LiBiH6 (R-3)

This crystal was modelled from LiBiF6 (R-3) by replacing F by H.

How was it computed?
VASP relaxed the cell in PBEsol, with PBE PAW potentials (H, Li_sv, Bi_d), a 520 eV cutoff, Gaussian smearing of 0.1 eV. A copy was also relaxed with the machine-learned potential PET-MAD-S 1.6.

Computing times, on virtual CPUs of a shared server
Method | k-points | One run
PBEsol (VASP) | 9×9×9 | 3.3 min on 1 CPU
r2SCAN (VASP) | 9×9×9 | 13 min on 1 CPU
PET-MAD-S 1.6 | n/a | under 1 s on 1 CPU
One run is the wall time to compute the 8-atom cell from scratch, at fixed geometry with those k-points, plus any analysis of its bands, orbitals and charges, which differs between methods.

The density of states is a broadened average over interpolated bands, and can be 20% or more from the value at the Fermi level itself. The orbitals' densities at the program's own Fermi level add up to more than the PBEsol density of states. Two such values in three are over 10% too low, and some by half.

What does the calculation predict?
Formation energy (eV/atom): PBEsol gives 0.441, PET-MAD-S 1.6 gives 0.522
Volume per atom (Å³): PBEsol gives 9.78, PET-MAD-S 1.6 gives 11.19
Bulk modulus (GPa): PBEsol gives 20, PET-MAD-S 1.6 gives 6
Density of states at E_F (states/eV per atom): PBEsol gives 0.08
Shear modulus (GPa): PBEsol gives 12, PET-MAD-S 1.6 gives 12
Debye temperature from elasticity (K): PBEsol gives 251, PET-MAD-S 1.6 gives 240
Highest phonon at Γ (cm⁻¹): PET-MAD-S 1.6 gives 1355

It has no band gap in PBEsol, and the states at the Fermi level are mainly H s.

What is known of its stability?
At 0 K, local-orbital AM05 in the program SIESTA finds no imaginary vibration at the zone centre. In PBEsol it is unstable against its elements.

Where are the atoms?
The crystal is trigonal, R-3 (No. 148, hexagonal axes), with a = 4.584 Å, c = 12.903 Å. Its sites are Li 3b (0, 0, 1/2); H 18f (0.3577, 0.0302, 0.0856); Bi 3a (0, 0, 0).